Relaxed structures: Zr3GeO8

In Zr3GeO8, one Zr atom in 12 (4-fold site) was replaced by Ga or Er. All runs used one cell of 48 atoms, in which the atoms and the lattice relaxed.

Zr3GeO8 (I-42m), relaxed in PBEsol:
{"group": "I-42m", "cell": {"a": 5.0, "c": 10.429}, "sites": [["Ge", "2b", 0, 0, 0.5], ["O", "8i", 0.1973, 0.1973, 0.1588], ["O", "8i", 0.2146, 0.2146, 0.4098], ["Zr", "2a", 0, 0, 0], ["Zr", "4d", 0, 0.5, 0.25]]}

Ga substituting for Zr (4-fold site) in Zr3GeO8 (I-42m), 1 in 12, spin-polarized, relaxed in PBEsol:
{"group": "I-4", "cell": {"a": 7.05, "c": 20.86}, "sites": [["Ga", "2b", 0, 0, 0.5], ["Ge", "8g", 0.2473, 0.2483, 0.8754], ["O", "8g", 0.0319, 0.261, 0.9205], ["O", "8g", 0.0343, 0.7606, 0.1703], ["O", "8g", 0.036, 0.2776, 0.4175], ["O", "8g", 0.0366, 0.7558, 0.6693], ["O", "8g", 0.0466, 0.2334, 0.5434], ["O", "8g", 0.0529, 0.7485, 0.2953], ["O", "8g", 0.0542, 0.747, 0.7958], ["O", "8g", 0.055, 0.2455, 0.0453], ["Zr", "2a", 0, 0, 0], ["Zr", "2c", 0, 0.5, 0.25], ["Zr", "2d", 0, 0.5, 0.75], ["Zr", "4e", 0, 0, 0.2489], ["Zr", "4f", 0, 0.5, 0.0006], ["Zr", "8g", 0.2448, 0.7523, 0.3761]]}

Er substituting for Zr (4-fold site) in Zr3GeO8 (I-42m), 1 in 12, spin-polarized, relaxed in PBEsol:
{"group": "I-4", "cell": {"a": 7.092, "c": 20.862}, "sites": [["Er", "2b", 0, 0, 0.5], ["Ge", "8g", 0.2493, 0.2501, 0.3747], ["O", "8g", 0.0358, 0.7477, 0.1705], ["O", "8g", 0.0358, 0.2509, 0.4204], ["O", "8g", 0.0365, 0.7499, 0.6708], ["O", "8g", 0.0372, 0.2412, 0.9197], ["O", "8g", 0.0522, 0.2594, 0.549], ["O", "8g", 0.0525, 0.7501, 0.7956], ["O", "8g", 0.053, 0.7506, 0.2957], ["O", "8g", 0.0556, 0.2512, 0.0452], ["Zr", "2a", 0, 0, 0], ["Zr", "2c", 0, 0.5, 0.25], ["Zr", "2d", 0, 0.5, 0.75], ["Zr", "4e", 0, 0, 0.2501], ["Zr", "4f", 0, 0.5, 0.5001], ["Zr", "8g", 0.2485, 0.7504, 0.8747]]}
